Relaxed structures: GaAl3PAs3

In GaAl3PAs3, every P atom was replaced by N or Sb. Each began in the structure of GaAl3PAs3, and the atoms and the lattice relaxed within its symmetry.

GaAl3PAs3 (R3m), relaxed in r2SCAN:
{"group": "R3m", "cell": {"a": 3.976, "c": 38.967}, "sites": [["Al", "3a", 0, 0, 0.0017], ["Al", "3a", 0, 0, 0.2506], ["Al", "3a", 0, 0, 0.4993], ["As", "3a", 0, 0, 0.3136], ["As", "3a", 0, 0, 0.5624], ["As", "3a", 0, 0, 0.8114], ["Ga", "3a", 0, 0, 0.7484], ["P", "3a", 0, 0, 0.0625]]}

GaAl3NAs3 (R3m), unstable to distortion according to a learned potential, relaxed in r2SCAN:
{"group": "R3m", "cell": {"a": 3.836, "c": 37.364}, "sites": [["Al", "3a", 0, 0, 0.0106], ["Al", "3a", 0, 0, 0.2535], ["Al", "3a", 0, 0, 0.497], ["As", "3a", 0, 0, 0.3185], ["As", "3a", 0, 0, 0.5622], ["As", "3a", 0, 0, 0.8063], ["Ga", "3a", 0, 0, 0.7413], ["N", "3a", 0, 0, 0.0606]]}

GaAl3NAs3 (R3m), unstable to distortion according to a learned potential, relaxed in PBEsol:
{"group": "R3m", "cell": {"a": 3.825, "c": 37.481}, "sites": [["Al", "3a", 0, 0, 0.011], ["Al", "3a", 0, 0, 0.2536], ["Al", "3a", 0, 0, 0.4969], ["As", "3a", 0, 0, 0.3185], ["As", "3a", 0, 0, 0.562], ["As", "3a", 0, 0, 0.806], ["Ga", "3a", 0, 0, 0.741], ["N", "3a", 0, 0, 0.0609]]}

GaAl3SbAs3 (R3m), relaxed in r2SCAN:
{"group": "R3m", "cell": {"a": 4.096, "c": 40.183}, "sites": [["Al", "3a", 0, 0, 0.0039], ["Al", "3a", 0, 0, 0.499], ["Al", "3a", 0, 0, 0.7514], ["As", "3a", 0, 0, 0.1848], ["As", "3a", 0, 0, 0.4376], ["As", "3a", 0, 0, 0.69], ["Ga", "3a", 0, 0, 0.2458], ["Sb", "3a", 0, 0, 0.9376]]}

GaAl3SbAs3 (R3m), relaxed in PBEsol:
{"group": "R3m", "cell": {"a": 4.091, "c": 40.116}, "sites": [["Al", "3a", 0, 0, 0.2486], ["Al", "3a", 0, 0, 0.501], ["Al", "3a", 0, 0, 0.9962], ["As", "3a", 0, 0, 0.3101], ["As", "3a", 0, 0, 0.5625], ["As", "3a", 0, 0, 0.8151], ["Ga", "3a", 0, 0, 0.7541], ["Sb", "3a", 0, 0, 0.0624]]}
